Relaxed structures: AlN

In AlN, every Al atom was replaced by B or Ga. Each began in the structure of AlN, and the atoms and the lattice relaxed within its symmetry.

AlN (P63mc), relaxed in PBE+D3 (GPAW):
{"group": "P6_3mc", "cell": {"a": 3.121, "c": 5.007}, "sites": [["Al", "2b", "1/3", "2/3", 0.9994], ["N", "2b", "1/3", "2/3", 0.3806]]}

BN (P63mc), relaxed in PBE+D3 (GPAW):
{"group": "P6_3mc", "cell": {"a": 2.546, "c": 4.21}, "sites": [["B", "2b", "1/3", "2/3", 0.0027], ["N", "2b", "1/3", "2/3", 0.3773]]}

GaN (P63mc), relaxed in PBE+D3 (GPAW):
{"group": "P6_3mc", "cell": {"a": 3.238, "c": 5.274}, "sites": [["Ga", "2b", "1/3", "2/3", 0.0017], ["N", "2b", "1/3", "2/3", 0.3783]]}

GaN (P63mc), held on the lattice of AlN, relaxed in PBEsol (Quantum ESPRESSO):
{"group": "P6_3mc", "cell": {"a": 3.114, "c": 4.988}, "sites": [["Ga", "2b", "1/3", "2/3", 0], ["N", "2b", "1/3", "2/3", 0.38]]}

GaN (P63mc), held on the lattice of AlN, relaxed in PBE+D3 (GPAW):
{"group": "P6_3mc", "cell": {"a": 3.121, "c": 5.007}, "sites": [["Ga", "2b", "1/3", "2/3", 0], ["N", "2b", "1/3", "2/3", 0.38]]}
